Relaxed structures: Ba2Rh

Films of Ba2Rh were cut with (10-10) or (11-20) faces. Each has the bulk's composition, and bare surfaces. The in-plane lattice was held at the bulk's, and all atoms relaxed.

Ba2Rh (P-3m1), relaxed in LDA (SIESTA):
{"group": "P-3m1", "cell": {"a": 4.28, "c": 6.846}, "sites": [["Ba", "2d", "1/3", "2/3", 0.2369], ["Rh", "1a", 0, 0, 0]]}

The (10-10) surface of Ba2Rh (P-3m1), 15.4 Å film, relaxed in r2SCAN (VASP):
12
Lattice="4.5051 0 0 0 7.4497 0 0 0 27.0907" pbc="T T F"
Ba 0 1.885 6.496
Rh 2.253 0.797 7.654
Ba 0 6.17 8.92
Ba 2.253 1.843 10.431
Rh 0 0.004 11.517
Ba 2.253 5.873 12.81
Ba 0 1.577 14.281
Rh 2.253 7.445 15.574
Ba 0 5.606 16.659
Ba 2.253 1.28 18.17
Rh 0 6.653 19.437
Ba 2.253 5.564 20.594

The (10-10) surface of Ba2Rh (P-3m1), 15.4 Å film, relaxed in PBEsol (GPAW):
12
Lattice="4.4376 0 0 0 7.206 0 0 0 27.0907" pbc="T T F"
Ba 0 1.835 6.555
Rh 2.219 0.579 7.79
Ba 0 5.863 8.972
Ba 2.219 1.823 10.474
Rh 0 0.043 11.595
Ba 2.219 5.614 12.845
Ba 0 1.592 14.246
Rh 2.219 7.163 15.496
Ba 0 5.383 16.617
Ba 2.219 1.343 18.119
Rh 0 6.627 19.301
Ba 2.219 5.371 20.536

The (10-10) surface of Ba2Rh (P-3m1), 15.4 Å film, relaxed in LDA (SIESTA):
12
Lattice="4.2804 0 0 0 6.8465 0 0 0 27.0907" pbc="T T F"
Ba 0 1.976 6.892
Rh 2.14 0.598 7.975
Ba 0 5.547 9.109
Ba 2.14 1.825 10.588
Rh 0 0.037 11.655
Ba 2.14 5.262 12.857
Ba 0 1.584 14.234
Rh 2.14 6.81 15.436
Ba 0 5.021 16.502
Ba 2.14 1.299 17.981
Rh 0 6.249 19.115
Ba 2.14 4.871 20.199

The (11-20) surface of Ba2Rh (P-3m1), 11.1 Å film, relaxed in r2SCAN (VASP):
15
Lattice="7.4497 0 0 0 7.8031 0 0 0 21.8748" pbc="T T F"
Ba 6.249 1.904 6.632
Ba 1.201 5.899 6.632
Rh 0 3.902 8.305
Rh 0 0 8.443
Ba 2.15 2.064 8.791
Ba 5.3 5.74 8.791
Ba 6.023 1.583 10.937
Rh 0 3.902 10.937
Ba 1.427 6.22 10.937
Ba 2.15 2.064 13.083
Ba 5.3 5.74 13.083
Rh 0 0 13.432
Rh 0 3.902 13.57
Ba 6.249 1.904 15.243
Ba 1.201 5.899 15.243

The (11-20) surface of Ba2Rh (P-3m1), 11.1 Å film, relaxed in PBEsol (GPAW):
15
Lattice="7.206 0 0 0 7.6861 0 0 0 21.8748" pbc="T T F"
Ba 6.01 1.861 6.624
Ba 1.197 5.825 6.624
Rh 0 3.843 8.357
Rh 0 0 8.535
Ba 2.165 2.04 8.84
Ba 5.041 5.646 8.84
Ba 5.776 1.502 10.937
Rh 0 3.843 10.937
Ba 1.43 6.184 10.937
Ba 2.165 2.04 13.034
Ba 5.041 5.646 13.034
Rh 0 0 13.34
Rh 0 3.843 13.518
Ba 6.01 1.861 15.251
Ba 1.197 5.825 15.251

The (11-20) surface of Ba2Rh (P-3m1), 11.1 Å film, relaxed in LDA (SIESTA):
15
Lattice="6.8465 0 0 0 7.4138 0 0 0 21.8748" pbc="T T F"
Ba 5.631 1.79 6.694
Ba 1.215 5.624 6.694
Rh 0 3.707 8.363
Rh 0 0 8.577
Ba 2.12 1.975 8.883
Ba 4.726 5.439 8.883
Ba 5.427 1.434 10.937
Rh 0 3.707 10.937
Ba 1.42 5.98 10.937
Ba 2.12 1.975 12.992
Ba 4.726 5.439 12.992
Rh 0 0 13.298
Rh 0 3.707 13.512
Ba 5.631 1.79 15.181
Ba 1.215 5.624 15.181
